Relaxed structures from a DFT study of Er on Zn's site in ZnInGaO4 (R3m)

They can include metastable forms and reference structures, such as a clean host or a free molecule. Learned potentials proposed many of the starting structures, and made any amorphous part.

A periodic cell (ErGa9In9O36Zn8, charge +1), relaxed in r2SCAN:
63
Lattice="-4.966 -8.6013 0 4.966 -8.6013 0 -1.6553 -4.7785 8.5883" pbc="T T T"
Zn -0.012 -11.466 0.007
Er -4.96 -8.606 0.006
O 1.66 -6.697 0.545
O -0.004 -15.175 0.575
O -1.651 -12.426 0.568
O 1.646 -12.422 0.562
O -3.205 -9.622 0.575
O 0.001 -9.565 0.568
O 3.204 -9.614 0.575
O -1.668 -6.696 0.551
O -0.001 -3.814 0.551
O 0.005 -17.208 2.388
O -1.663 -14.332 2.513
O 1.658 -14.336 2.534
Ga -1.654 -12.424 2.542
Ga 1.646 -12.419 2.52
O -3.306 -11.473 2.517
O -0.006 -11.466 2.504
O 3.312 -11.472 2.529
Ga -0.001 -9.56 2.543
O -1.65 -8.604 2.516
O 1.647 -8.599 2.515
Ga -1.654 -6.697 2.518
Ga 1.658 -6.693 2.521
O 0.003 -5.737 2.502
Ga 0.006 -3.822 2.518
Ga -0.009 -15.258 2.562
Ga -3.275 -9.579 2.579
Ga 3.276 -9.569 2.565
O -1.634 -18.122 4.478
O -3.294 -15.302 4.469
O -0.023 -15.33 4.475
O -4.952 -12.418 4.457
O -1.655 -12.427 4.489
O 1.635 -12.411 4.458
O 0 -9.557 4.491
O -3.334 -9.544 4.495
O -1.653 -6.707 4.457
In 1.638 -14.345 5.454
In 3.311 -11.451 5.458
In 0.017 -5.742 5.46
In -0.003 -17.2 5.609
In -1.665 -14.333 5.555
In -3.314 -11.474 5.551
In -0.008 -11.466 5.552
In -1.655 -8.596 5.553
In 1.649 -8.593 5.555
O -1.662 -4.776 6.495
O -1.666 -16.24 6.629
O -3.337 -13.383 6.606
O 0.016 -13.39 6.595
O -4.985 -10.532 6.61
O -1.668 -10.506 6.618
O 1.67 -10.521 6.595
O -3.304 -7.616 6.612
O -0.011 -7.62 6.606
Zn -3.25 -13.38 8.565
Zn -0.063 -13.377 8.556
Zn -4.936 -10.471 8.568
Zn -1.657 -10.516 8.584
Zn 1.616 -10.466 8.558
Zn -3.333 -7.698 8.571
Zn 0.029 -7.701 8.564

A periodic cell (ErGa25In25O100Zn24, charge +1), relaxed in r2SCAN:
175
Lattice="-8.2766 -4.7785 8.5883 0 9.557 8.5883 -8.2766 4.7785 -8.5883" pbc="T T T"
O -8.276 4.777 -6.201
Ga -9.972 3.799 -6.022
Ga -6.581 3.799 -6.021
Ga -8.276 6.736 -6.023
O -9.912 3.835 -4.11
O -6.643 3.835 -4.11
O -8.278 6.666 -4.11
In -3.312 1.912 -3.051
In -13.245 1.911 -3.05
In -9.933 1.907 -3.036
In -6.623 1.907 -3.034
In -11.592 4.781 -3.035
In -8.278 4.779 -2.988
In -4.964 4.781 -3.034
In -9.937 7.647 -3.036
In -6.619 7.647 -3.036
In -8.278 10.513 -3.05
O -11.591 2.866 -1.984
O -8.278 2.86 -1.972
O -4.965 2.866 -1.984
O -9.939 5.738 -1.972
O -6.617 5.738 -1.972
O -8.278 8.603 -1.984
Er -0.001 -0.001 0.002
Zn -11.586 2.868 -0.013
Zn -8.277 2.866 -0.003
Zn -4.968 2.868 -0.013
Zn -9.934 5.735 -0.003
Zn -6.62 5.735 -0.003
Zn -8.277 8.599 -0.014
O -13.258 1.903 0.547
O -3.296 1.903 0.546
O -8.277 4.779 0.55
O -8.277 10.53 0.546
O -9.937 1.911 0.55
O -6.618 1.911 0.551
O -11.591 4.776 0.55
O -4.964 4.776 0.551
O -9.931 7.65 0.55
O -6.623 7.65 0.55
Ga -11.577 -0.957 2.524
Ga -4.976 -0.958 2.524
Ga -8.276 -0.949 2.502
O -13.233 0.001 2.508
O -9.931 0.003 2.5
O -6.621 0.003 2.5
O -3.32 0.001 2.51
Ga -13.242 1.912 2.529
Ga -9.933 1.912 2.522
Ga -6.62 1.912 2.522
Ga -3.311 1.911 2.53
O -14.891 2.875 2.508
O -11.592 2.864 2.497
O -8.276 2.866 2.502
O -4.96 2.863 2.497
O -1.661 2.874 2.509
Ga -14.894 4.788 2.524
Ga -11.586 4.777 2.521
Ga -8.277 4.778 2.521
Ga -4.966 4.777 2.522
Ga -1.659 4.787 2.524
O -13.239 5.733 2.5
O -9.933 5.734 2.502
O -6.62 5.734 2.501
O -3.313 5.732 2.499
Ga -13.237 7.642 2.502
Ga -9.93 7.645 2.522
Ga -6.623 7.645 2.522
Ga -3.316 7.641 2.502
O -11.585 8.598 2.5
O -8.276 8.607 2.497
O -4.968 8.598 2.5
Ga -11.594 10.504 2.524
Ga -8.277 10.511 2.529
Ga -4.96 10.504 2.523
O -9.935 11.458 2.507
O -6.618 11.459 2.508
O -11.589 -0.956 4.474
O -4.967 -0.957 4.475
O -8.277 -0.935 4.453
O -13.248 1.909 4.477
O -9.936 1.912 4.47
O -6.62 1.912 4.47
O -3.308 1.909 4.478
O -14.9 4.779 4.474
O -11.59 4.776 4.47
O -8.278 4.779 4.468
O -4.966 4.776 4.47
O -1.655 4.779 4.474
O -13.227 7.636 4.452
O -9.932 7.648 4.47
O -6.624 7.648 4.47
O -3.329 7.635 4.452
O -11.59 10.513 4.474
O -8.278 10.517 4.477
O -4.967 10.513 4.474
In -8.277 -2.846 5.446
In -14.881 8.591 5.445
In -1.675 8.59 5.445
In -9.933 0.004 5.54
In -6.622 0.003 5.541
In -11.587 2.868 5.543
In -8.278 2.869 5.539
In -4.968 2.868 5.544
In -13.241 5.733 5.54
In -9.932 5.734 5.539
In -6.624 5.734 5.539
In -3.314 5.732 5.541
In -11.587 8.6 5.54
In -8.278 8.6 5.543
In -4.97 8.6 5.54
O -9.917 -1.929 6.59
O -6.64 -1.929 6.591
O -11.586 0.953 6.604
O -8.278 0.95 6.598
O -4.97 0.953 6.604
O -13.245 3.827 6.603
O -9.934 3.823 6.597
O -6.623 3.823 6.597
O -3.311 3.827 6.604
O -14.907 6.714 6.59
O -11.594 6.693 6.598
O -8.278 6.691 6.597
O -4.962 6.693 6.598
O -1.65 6.714 6.59
O -13.269 9.551 6.59
O -9.938 9.556 6.603
O -6.619 9.556 6.604
O -3.288 9.552 6.59
Zn -9.976 -1.841 8.551
Zn -6.58 -1.841 8.552
Zn -11.596 0.964 8.57
Zn -8.277 0.963 8.564
Zn -4.957 0.964 8.57
Zn -13.24 3.81 8.569
Zn -9.932 3.823 8.561
Zn -6.622 3.823 8.561
Zn -3.314 3.81 8.57
Zn -14.857 6.618 8.551
Zn -1.695 6.617 8.552
Zn -11.581 6.686 8.564
Zn -8.277 6.69 8.56
Zn -4.973 6.687 8.563
Zn -13.161 9.558 8.551
Zn -9.92 9.561 8.569
Zn -6.633 9.561 8.57
Zn -3.393 9.559 8.55
O -9.937 0.027 9.14
O -6.617 0.028 9.14
O -11.584 2.869 9.13
O -8.277 2.871 9.125
O -4.97 2.869 9.13
O -13.222 5.715 9.14
O -9.929 5.733 9.125
O -6.625 5.733 9.125
O -3.333 5.716 9.14
O -11.561 8.593 9.14
O -8.277 8.598 9.13
O -4.992 8.592 9.14
O -8.278 -2.737 9.154
O -14.785 8.535 9.152
O -1.769 8.536 9.154
O -8.276 0.95 11.082
Ga -8.277 2.861 11.08
O -9.935 3.82 11.092
O -6.618 3.82 11.091
Ga -9.936 5.736 11.08
Ga -6.617 5.736 11.08
O -11.591 6.692 11.082
O -8.276 6.693 11.092
O -4.961 6.692 11.082
O -8.278 2.851 13.028
O -9.947 5.742 13.028
O -6.609 5.742 13.028
O -8.279 4.779 15.076

A periodic cell (ErGa9In9O36Zn8, charge +1), relaxed in HSE06:
63
Lattice="-4.966 -8.6013 0 4.966 -8.6013 0 -1.6553 -4.7785 8.5883" pbc="T T T"
Zn -0.012 -11.464 0.001
Er -4.962 -8.606 0.002
O 1.662 -6.696 0.548
O -0.003 -15.16 0.581
O -1.651 -12.424 0.571
O 1.645 -12.421 0.569
O -3.196 -9.626 0.582
O 0 -9.564 0.571
O 3.193 -9.622 0.581
O -1.668 -6.695 0.557
O -0.003 -3.812 0.556
O 0.004 -17.206 2.398
O -1.664 -14.332 2.523
O 1.659 -14.336 2.541
Ga -1.655 -12.424 2.544
Ga 1.645 -12.42 2.524
O -3.306 -11.474 2.526
O -0.007 -11.466 2.509
O 3.311 -11.473 2.538
Ga -0.001 -9.56 2.544
O -1.649 -8.604 2.525
O 1.647 -8.598 2.525
Ga -1.653 -6.697 2.521
Ga 1.658 -6.693 2.523
O 0.004 -5.738 2.506
Ga 0.006 -3.823 2.521
Ga -0.008 -15.253 2.566
Ga -3.273 -9.58 2.583
Ga 3.272 -9.572 2.566
O -1.637 -18.126 4.477
O -3.294 -15.302 4.473
O -0.021 -15.327 4.476
O -4.949 -12.418 4.461
O -1.654 -12.427 4.492
O 1.633 -12.412 4.462
O 0.001 -9.559 4.493
O -3.333 -9.546 4.496
O -1.653 -6.71 4.461
In 1.637 -14.345 5.451
In 3.309 -11.45 5.453
In 0.018 -5.745 5.456
In -0.003 -17.202 5.6
In -1.663 -14.334 5.555
In -3.311 -11.472 5.551
In -0.006 -11.466 5.551
In -1.654 -8.601 5.551
In 1.65 -8.596 5.555
O -1.661 -4.777 6.472
O -1.665 -16.242 6.614
O -3.335 -13.383 6.596
O 0.014 -13.389 6.587
O -4.984 -10.53 6.598
O -1.666 -10.507 6.608
O 1.67 -10.521 6.587
O -3.305 -7.621 6.598
O -0.01 -7.624 6.596
Zn -3.249 -13.378 8.562
Zn -0.068 -13.376 8.554
Zn -4.933 -10.464 8.563
Zn -1.658 -10.513 8.581
Zn 1.615 -10.459 8.555
Zn -3.338 -7.702 8.564
Zn 0.028 -7.703 8.562

A periodic cell (ErGa9In9O36Zn8, net moment 1 μB), relaxed in HSE06:
63
Lattice="-4.966 -8.6013 0 4.966 -8.6013 0 -1.6553 -4.7785 8.5883" pbc="T T T"
O -1.67 -6.694 0.548
O 1.661 -6.698 0.539
O -0.005 -3.814 0.547
O -0.002 -15.159 0.569
O -1.655 -12.424 0.562
O 1.645 -12.424 0.559
O -3.199 -9.626 0.566
O -0.003 -9.563 0.562
O 3.188 -9.627 0.57
O 0 -17.206 2.386
O -1.666 -14.33 2.508
O 1.655 -14.334 2.537
Ga -1.657 -12.423 2.535
Ga 1.642 -12.419 2.516
O -3.309 -11.471 2.513
O -0.01 -11.465 2.493
O 3.308 -11.473 2.532
Ga -0.005 -9.559 2.536
O -1.654 -8.605 2.511
O 1.642 -8.599 2.512
Ga -1.656 -6.697 2.513
Ga 1.656 -6.693 2.514
O 0.001 -5.737 2.495
Ga 0.004 -3.823 2.512
Ga -0.012 -15.254 2.557
Ga -3.278 -9.578 2.573
Ga 3.27 -9.57 2.558
O -1.637 -18.124 4.469
O -3.295 -15.302 4.462
O -0.025 -15.33 4.468
O -4.951 -12.419 4.451
O -1.656 -12.427 4.483
O 1.63 -12.411 4.454
O -0.001 -9.56 4.484
O -3.337 -9.544 4.488
O -1.654 -6.71 4.451
In 1.634 -14.347 5.446
In -3.313 -11.471 5.547
In 3.308 -11.448 5.451
In -1.656 -8.6 5.549
In 0.019 -5.747 5.455
In -0.006 -17.2 5.606
In -1.665 -14.338 5.553
In -0.009 -11.466 5.554
In 1.65 -8.595 5.552
O -1.66 -4.778 6.458
O -1.667 -16.243 6.616
O -3.335 -13.383 6.589
O 0.014 -13.391 6.58
O -4.986 -10.533 6.592
O -1.667 -10.508 6.603
O 1.67 -10.521 6.582
O -3.304 -7.62 6.593
O -0.01 -7.625 6.59
Zn -0.07 -13.377 8.546
Zn 1.613 -10.461 8.548
Zn -1.669 -16.243 8.587
Zn -3.251 -13.376 8.554
Zn -4.932 -10.466 8.553
Zn -1.659 -10.515 8.574
Zn -3.338 -7.705 8.555
Zn 0.025 -7.704 8.554
Er -1.658 -4.782 8.574

A periodic cell (ErGa9In9O36Zn8, charge +1), relaxed in DD-RSH-CAM:
63
Lattice="-4.966 -8.6013 0 4.966 -8.6013 0 -1.6553 -4.7785 8.5883" pbc="T T T"
Zn -0.01 -11.464 0.005
Er -4.963 -8.606 0.002
O -0.002 -15.162 0.591
O -1.651 -12.423 0.581
O 1.646 -12.421 0.58
O -3.198 -9.624 0.592
O 0 -9.564 0.581
O 3.195 -9.622 0.591
O -1.669 -6.695 0.567
O 1.663 -6.697 0.558
O -0.003 -3.811 0.566
O 0.003 -17.206 2.402
O -1.664 -14.332 2.524
O 1.658 -14.335 2.541
Ga -1.655 -12.423 2.546
Ga 1.645 -12.42 2.529
O -3.306 -11.474 2.526
O -0.006 -11.466 2.51
O 3.311 -11.473 2.539
Ga -0.001 -9.56 2.546
O -1.649 -8.605 2.526
O 1.647 -8.598 2.526
Ga -1.653 -6.697 2.525
Ga 1.658 -6.693 2.526
O 0.004 -5.738 2.506
Ga 0.006 -3.823 2.525
Ga -0.007 -15.251 2.569
Ga -3.272 -9.581 2.585
Ga 3.27 -9.573 2.569
O -1.639 -18.129 4.475
O -3.296 -15.301 4.472
O -0.019 -15.323 4.474
O -4.95 -12.418 4.46
O -1.655 -12.427 4.49
O 1.634 -12.413 4.462
O 0.001 -9.559 4.491
O -3.331 -9.547 4.493
O -1.654 -6.709 4.46
In 1.637 -14.346 5.447
In 3.309 -11.449 5.449
In -1.664 -14.334 5.548
In -3.311 -11.472 5.544
In -0.006 -11.466 5.544
In -1.654 -8.601 5.545
In 1.649 -8.596 5.548
In 0.018 -5.746 5.45
In -0.003 -17.202 5.589
O -1.66 -4.777 6.461
O -1.663 -16.243 6.602
O -3.333 -13.382 6.587
O 0.012 -13.389 6.578
O -4.983 -10.527 6.588
O -1.666 -10.507 6.597
O 1.668 -10.52 6.578
O -3.307 -7.624 6.588
O -0.01 -7.626 6.587
Zn -3.248 -13.38 8.567
Zn -0.069 -13.378 8.56
Zn -4.934 -10.462 8.567
Zn -1.658 -10.513 8.585
Zn 1.617 -10.457 8.56
Zn -3.341 -7.702 8.568
Zn 0.03 -7.702 8.567

A periodic cell (ErGa9In9O36Zn8, net moment 1 μB), relaxed in DD-RSH-CAM:
63
Lattice="-4.966 -8.6013 0 4.966 -8.6013 0 -1.6553 -4.7785 8.5883" pbc="T T T"
Zn -0.013 -11.465 0.003
O -0.002 -15.161 0.581
O -1.654 -12.424 0.573
O 1.646 -12.424 0.571
O -3.202 -9.624 0.577
O -0.003 -9.563 0.573
O 3.191 -9.625 0.582
O -1.67 -6.694 0.56
O 1.661 -6.698 0.55
O -0.005 -3.813 0.559
O 0 -17.206 2.385
O -1.666 -14.329 2.508
O 1.655 -14.334 2.536
Ga -1.657 -12.423 2.539
Ga 1.641 -12.418 2.522
O -3.309 -11.471 2.513
O -0.01 -11.465 2.493
O 3.307 -11.473 2.531
Ga -0.005 -9.56 2.54
O -1.654 -8.605 2.511
O 1.642 -8.599 2.512
Ga -1.656 -6.698 2.518
Ga 1.656 -6.693 2.519
O 0.001 -5.737 2.494
Ga 0.004 -3.823 2.518
Ga -0.012 -15.252 2.562
Ga -3.277 -9.579 2.577
Ga 3.268 -9.57 2.563
O -1.64 -18.129 4.468
O -3.298 -15.301 4.462
O -0.022 -15.325 4.467
O -4.953 -12.42 4.452
O -1.657 -12.428 4.483
O 1.633 -12.412 4.455
O -0.001 -9.56 4.484
O -3.335 -9.546 4.486
O -1.654 -6.708 4.452
In 1.635 -14.347 5.442
In 3.309 -11.449 5.447
In 0.02 -5.748 5.449
In -1.666 -14.34 5.543
In -3.314 -11.473 5.539
In -0.008 -11.467 5.543
In -1.655 -8.598 5.54
In 1.651 -8.593 5.542
In -0.009 -17.199 5.589
O -1.659 -4.779 6.446
O -1.665 -16.244 6.605
O -3.333 -13.383 6.58
O 0.01 -13.391 6.571
O -4.983 -10.528 6.582
O -1.667 -10.508 6.592
O 1.667 -10.519 6.571
O -3.307 -7.626 6.583
O -0.01 -7.627 6.581
Zn -3.25 -13.378 8.559
Zn -0.07 -13.378 8.55
Zn -4.934 -10.465 8.556
Zn -1.659 -10.514 8.577
Zn 1.615 -10.459 8.553
Zn -3.339 -7.704 8.559
Zn 0.027 -7.703 8.558
Er -1.658 -4.782 8.567
